Relaxed structures: OsFeSb3As

In OsFeSb3As, a fraction x of the Fe atoms was replaced by Cr. Every composition used one cell of 12 atoms with 2 of these sites, and the atoms and the lattice relaxed.

OsCrSb3As (Pm), spin-polarized, relaxed in PBEsol (VASP):
{"group": "Pm", "cell": {"a": 5.841, "b": 3.126, "c": 6.629, "beta": 91.38}, "sites": [["As", "1b", 0.8142, 0.5, 0.6396], ["Cr", "1b", 0.9934, 0.5, 0.9861], ["Os", "1a", 0.5163, 0, 0.5069], ["Sb", "1a", 0.3182, 0, 0.8558], ["Sb", "1a", 0.6865, 0, 0.1467], ["Sb", "1b", 0.1715, 0.5, 0.3649]]}
